Computed properties of Ta3Nb2C5 (C2/m)

The starting structure is that of TaC (Fm-3m), with 2/5 of the Ta replaced by Nb in one ordered arrangement.

We optimised the atoms and lattice with plane-wave PBEsol in VASP, keeping the symmetry. For comparison we relaxed it with the machine-learned potential MACE-MPA-0.

Computing times, on virtual CPUs of a shared server
Method | k-points | One run
PBEsol (VASP) | 10×10×10 | 2.7 min on 6 CPUs
MACE-MPA-0 | n/a | under 1 s on 1 CPU
One run is the wall time to compute the 10-atom cell from scratch, at fixed geometry with those k-points, plus any analysis of its bands, orbitals and charges, which differs between methods.

The density of states is a broadened average over interpolated bands, and can be 20% or more from the value at the Fermi level itself. The formation energy's elemental references include diamond-cubic C. The k-mesh alone can make changes of about 3% in the density of states, so its trend here is hardly resolved.

The crystal is monoclinic (C2/m). Its primitive cell in POSCAR format:
Ta3Nb2C5
1.0
-3.1414 0 0
1.5707 5.2172 0.0001
1.5707 1.4216 -6.7014
C Nb Ta
5 2 3
Direct
0.5979 0.7964 0.3993
0.4021 0.2036 0.6007
0.1993 0.5972 0.8014
0 0 0
0.8007 0.4028 0.1986
0.2011 0.0992 0.3029
0.7989 0.9008 0.6971
0.4011 0.7027 0.0995
0 0.5 0.5
0.5989 0.2973 0.9005

At 0 K, MACE-MPA-0 finds no imaginary vibration in a supercell of 80 atoms.

Property | Method and value
Formation energy (eV/atom) | PBEsol gives −0.664, MACE-MPA-0 gives −0.606
Volume per atom (Å³) | PBEsol gives 10.98, MACE-MPA-0 gives 11.30
Bulk modulus (GPa) | MACE-MPA-0 gives 363
Density of states at E_F (states/eV per atom) | PBEsol gives 0.33

It has no band gap in PBEsol, and the states at the Fermi level are mainly Ta d and Nb d.